Tetragonal CrSn2O6 from first principles

This crystal was built from MoSn2O6 (P42/mnm) by replacing Mo by Cr.

r2SCAN: meta-GGA DFT (VASP), gave the structure
HSE06: hybrid DFT (VASP), at the r2SCAN geometry
PBEsol: plane-wave DFT (VASP), relaxed for itself
PET-OMat-S: machine-learned potential, relaxed for itself

Computing times, on virtual CPUs of a shared Intel Xeon server
Method | k-points | One run
r2SCAN (VASP) | 6×6×3 | not given
PBEsol (VASP) | 6×6×3 | not given
LAK (VASP) | 6×6×3 | not given
HSE06 (VASP) | 4×4×2 | not given
PET-OMat-S | n/a | under 1 s on 1 CPU
PBEsol+DMFT (w2dynamics) | 8×8×4 | 21 min on 8 CPUs
One run is the wall time to compute the 18-atom cell from scratch, at fixed geometry with those k-points, plus any analysis of its bands, orbitals and charges, which differs between methods. DMFT's k-points and times are for primitive cells, which can have fewer atoms, and one run covers its bands and all the iterations of its loop.

In a related crystal, the reflectance at 589 nm still moved on a denser k-mesh. Optical values are for the mean permittivity over polarisations, from direct transitions, broadened by 0.1 eV or more, and lack excitons, local fields and phonons. They have a k-mesh of their own (10×10×4), which can leave them a few per cent off. The onset of absorption is not the band gap. In tests on known crystals, it was typically 23% too low in PBEsol and 8% too low in r2SCAN. Where d or f shells are partly filled, semilocal DFT can put their empty levels several eV too low, or make an insulator a metal, and the spectrum is then far off. In tests on transparent crystals, the index at 589 nm was typically 11% too high in PBEsol and 6% too high in r2SCAN. Bulk CrSn2O6 was computed with parallel spins. At its relaxed geometry under PBEsol, one antiparallel start ends about 15 meV per magnetic atom higher, and no other order was tried.

Property | r2SCAN | HSE06 | PBEsol | PET-OMat-S
Band gap (eV) | 0.32 | 2.13 | 0.00 | n/a
Formation energy (eV/atom) | −1.920 | n/a | −1.778 | n/a
Spin moment per atom (μB) | 0.22 | 0.22 | 0.22 | n/a
Volume per atom (Å³) | 11.25 | n/a | 11.24 | 11.66
Onset of strong absorption (10 per μm), in eV | 1.50 | n/a | n/a | n/a
Reflectance at 589 nm (%) | 12.9 | n/a | 19.5 | n/a

In r2SCAN the valence edge is mainly Cr d and O p; the conduction edge is mainly Cr d and O p. Dynamical mean-field theory (PBEsol+DMFT in w2dynamics; U = 5.7 eV and J = 0.7 eV on Cr d; a static U of 8 eV on O p) describes the paramagnet at 600 K. Such results depend on U and J, and some true Mott insulators stay metals. The paramagnet is a bad metal, in which d electrons of Cr scatter too strongly to form quasiparticles, so it has no mass enhancement. It has unscreened d moments of up to 2.0 μB.

At 0 K, PET-OMat-S finds no imaginary vibration in a supercell of 72 atoms.

data_CrSn2O6
_symmetry_space_group_name_H-M 'P42/mnm'
_symmetry_Int_Tables_number 136
_cell_length_a 4.644
_cell_length_b 4.644
_cell_length_c 9.391
_cell_angle_alpha 90
_cell_angle_beta 90
_cell_angle_gamma 90
loop_
_atom_site_label
_atom_site_fract_x
_atom_site_fract_y
_atom_site_fract_z
O1 0.2907 0.2907 0
O2 0.3104 0.3104 0.3418
Cr1 0 0 0
Sn1 0 0 0.3328